Relaxed structures: GeSi3O8

In GeSi3O8, one Si atom in 12 (site 2 of 2) was replaced by Ga or Bi. All runs used one cell of 48 atoms, in which the atoms and the lattice relaxed.

Ga substituting for Si (site 2 of 2) in GeSi3O8 (P2/m), 1 in 12, relaxed in PBE:
{"group": "C2/m", "cell": {"a": 8.64, "b": 11.055, "c": 9.62, "beta": 116.0}, "sites": [["Ga", "2b", 0, 0.5, 0], ["Ge", "4f", 0.25, 0.25, 0.5], ["Ge", "4i", 0.247, 0.5, 0.4989], ["O", "4i", 0.0098, 0.5, 0.3338], ["O", "4i", 0.0176, 0, 0.3425], ["O", "4i", 0.2283, 0, 0.1477], ["O", "4i", 0.2411, 0.5, 0.1577], ["O", "8j", 0.011, 0.2479, 0.3404], ["O", "8j", 0.0467, 0.1238, 0.9044], ["O", "8j", 0.0522, 0.3635, 0.9014], ["O", "8j", 0.1966, 0.3749, 0.6023], ["O", "8j", 0.2009, 0.125, 0.603], ["O", "8j", 0.2273, 0.2511, 0.1518], ["Si", "2a", 0, 0, 0], ["Si", "4g", 0, 0.2487, 0], ["Si", "8j", 0.1251, 0.1238, 0.7542], ["Si", "8j", 0.1283, 0.3731, 0.7586]]}

Bi substituting for Si (site 2 of 2) in GeSi3O8 (P2/m), 1 in 12, spin-polarized, relaxed in PBE:
{"group": "C2/m", "cell": {"a": 8.736, "b": 11.207, "c": 9.675, "beta": 115.67}, "sites": [["Bi", "2b", 0, 0.5, 0], ["Ge", "4f", 0.25, 0.25, 0.5], ["Ge", "4i", 0.2444, 0.5, 0.4957], ["O", "4i", 0.009, 0.5, 0.3277], ["O", "4i", 0.0245, 0, 0.3491], ["O", "4i", 0.2316, 0, 0.1465], ["O", "4i", 0.2407, 0, 0.8299], ["O", "8j", 0.0129, 0.2472, 0.3453], ["O", "8j", 0.0442, 0.1212, 0.9029], ["O", "8j", 0.0562, 0.3483, 0.8981], ["O", "8j", 0.1943, 0.3758, 0.5995], ["O", "8j", 0.2024, 0.1253, 0.6029], ["O", "8j", 0.2291, 0.2511, 0.1574], ["Si", "2a", 0, 0, 0], ["Si", "4g", 0, 0.2402, 0], ["Si", "8j", 0.1165, 0.1252, 0.7457], ["Si", "8j", 0.1316, 0.3712, 0.755]]}
